Relaxed structures: CrF5

One point defect at a time was put into CrF5: F vacancy (site 3 of 3); Cu interstitial. The perfect cell has 36 atoms. Its lattice was held, and the atoms relaxed.

A neutral F vacancy (site 3 of 3) in CrF5 (C2/c), 36-atom cell, spin-polarized, relaxed in r2SCAN+rVV10:
35
Lattice="2.9432 0 -6.3308 -4.6017 -7.1538 -0.2348 -4.6017 7.1538 -0.2348" pbc="T T T"
F -2.62 -3.81 -6.402
F -2.625 0.965 -6.412
F -2.701 5.683 -6.357
F -5.047 -0.785 -5.895
F -0.382 -3.064 -5.668
F -0.403 1.706 -5.637
F -2.543 -6.509 -5.048
F -2.409 -1.638 -5.012
F -2.434 3.128 -5.012
F -4.403 -3.101 -4.281
F -4.452 1.708 -4.244
F -0.063 -0.712 -4.123
F -2.089 -3.739 -3.649
F -6.599 -1.182 -3.622
F -2.152 0.998 -3.633
Cr -3.103 -2.36 -3.431
Cr -3.123 2.413 -3.422
Cr 1.27 -0.146 -3.265
F -4.049 -0.928 -3.242
F -4.041 3.871 -3.223
F -3.427 -5.729 -2.873
F -1.859 -1.684 -2.456
F -1.84 3.084 -2.496
F -3.863 -3.107 -1.838
F -3.845 1.673 -1.819
F -3.933 6.352 -1.816
F -5.887 3.074 -1.183
F -5.9 -1.684 -1.146
F -1.278 0.66 -0.991
F -3.656 -0.954 -0.461
F -3.652 3.814 -0.43
F -3.681 -5.788 -0.319
Cr -4.6 -2.389 -0.273
Cr -4.606 2.39 -0.261
Cr -0.057 -0.058 -0.007

A neutral F vacancy (site 3 of 3) in CrF5 (C2/c), 36-atom cell, spin-polarized, relaxed in rVV10:
35
Lattice="2.9889 0 -6.4427 -4.6617 -7.2925 -0.2335 -4.6617 7.2925 -0.2335" pbc="T T T"
F -2.645 -3.882 -6.515
F -2.652 0.983 -6.541
F -2.73 5.792 -6.468
Cr 2.931 -0.064 -6.444
F -5.1 -0.812 -5.998
F -0.377 -3.124 -5.767
F -0.398 1.737 -5.739
F -2.564 -6.654 -5.107
F -2.437 -1.674 -5.094
F -2.467 3.183 -5.107
F -4.466 -3.157 -4.36
F -4.52 1.746 -4.319
F -0.063 -0.677 -4.167
F -2.13 -3.815 -3.699
F -6.686 -1.214 -3.665
F -2.186 1.014 -3.696
Cr -3.15 -2.408 -3.481
Cr -3.164 2.458 -3.481
F -4.11 -0.951 -3.301
Cr 1.305 -0.151 -3.307
F -4.083 3.952 -3.286
F -3.39 -5.862 -2.888
F -1.846 3.143 -2.555
F -1.877 -1.708 -2.507
F -3.919 -3.162 -1.868
F -3.895 1.712 -1.854
F -3.979 6.479 -1.852
F -5.984 -1.713 -1.16
F -5.971 3.14 -1.203
F -1.299 0.674 -0.993
F -3.704 -0.975 -0.455
F -3.701 3.887 -0.435
F -3.737 -5.905 -0.314
Cr -4.666 -2.432 -0.266
Cr -4.669 2.438 -0.265

A neutral Cu interstitial in CrF5 (C2/c), 36-atom cell, spin-polarized, relaxed in r2SCAN+rVV10:
37
Lattice="2.9432 0 -6.3308 -4.6017 -7.1538 -0.2348 -4.6017 7.1538 -0.2348" pbc="T T T"
Cr -1.618 2.511 -6.517
F -2.585 -3.867 -6.363
F -2.695 0.903 -6.306
F -2.506 5.698 -6.311
F -4.886 -0.704 -5.85
F -0.342 -3.097 -5.632
F -0.467 1.632 -5.616
F -2.441 -6.406 -4.994
F -2.364 -1.7 -5.012
F -2.343 3.235 -4.936
Cu -3.531 0.081 -4.841
F -4.39 -3.131 -4.314
F -4.424 1.725 -4.316
F 0.162 -0.683 -4.121
F -2.273 0.933 -3.692
F -2.078 -3.964 -3.598
F -2.204 5.736 -3.597
Cr -3.048 -2.578 -3.394
F -4.068 -0.93 -3.333
Cr -3.097 2.603 -3.307
F -4.137 -5.72 -3.218
Cr 1.43 0.008 -3.184
F -4.137 3.941 -3.169
F -6.491 0.694 -2.737
F -1.884 -1.681 -2.496
F -1.72 3.067 -2.436
F -3.935 6.448 -1.862
F -3.804 -3.25 -1.809
F -3.867 1.788 -1.768
F -5.837 -1.756 -1.178
F -5.924 3.055 -1.057
F -1.395 0.728 -0.95
F -3.606 -1.019 -0.497
F -3.647 -5.752 -0.417
F -3.596 3.897 -0.404
Cr -4.536 -2.469 -0.297
Cr -0.109 0.056 -0.064

A neutral Cu interstitial in CrF5 (C2/c), 36-atom cell, spin-polarized, relaxed in rVV10:
37
Lattice="2.9889 0 -6.4427 -4.6617 -7.2925 -0.2335 -4.6617 7.2925 -0.2335" pbc="T T T"
Cr -1.657 2.572 -6.604
F -2.597 -3.989 -6.496
F -2.567 5.819 -6.456
F -2.762 0.99 -6.44
F -4.975 -0.729 -5.987
F -0.29 -3.233 -5.786
F -0.489 1.671 -5.693
F -2.468 -6.536 -5.106
F -2.309 -1.845 -5.07
Cu -3.6 0.085 -4.958
F -2.412 3.323 -4.999
F -4.399 -3.256 -4.388
F -4.531 1.946 -4.293
F 0.171 -0.71 -4.19
F -2.369 0.983 -3.755
F -2.204 5.862 -3.674
F -2.083 -4.054 -3.612
Cr -3.073 -2.642 -3.449
F -4.103 -1.012 -3.423
Cr -3.18 2.684 -3.353
F -4.177 -5.834 -3.292
Cr 1.464 0.011 -3.257
F -4.106 4.125 -3.109
F -6.554 0.717 -2.797
F -1.902 -1.75 -2.521
F -1.731 3.082 -2.51
F -3.87 -3.319 -1.868
F -3.971 6.588 -1.892
F -3.913 1.86 -1.776
F -5.916 -1.815 -1.156
F -5.978 3.189 -1.084
F -1.42 0.724 -0.981
F -3.648 -1.076 -0.485
F -3.72 -5.866 -0.432
Cr -4.588 -2.554 -0.28
F -3.638 3.975 -0.331
Cr -0.109 0.043 -0.083
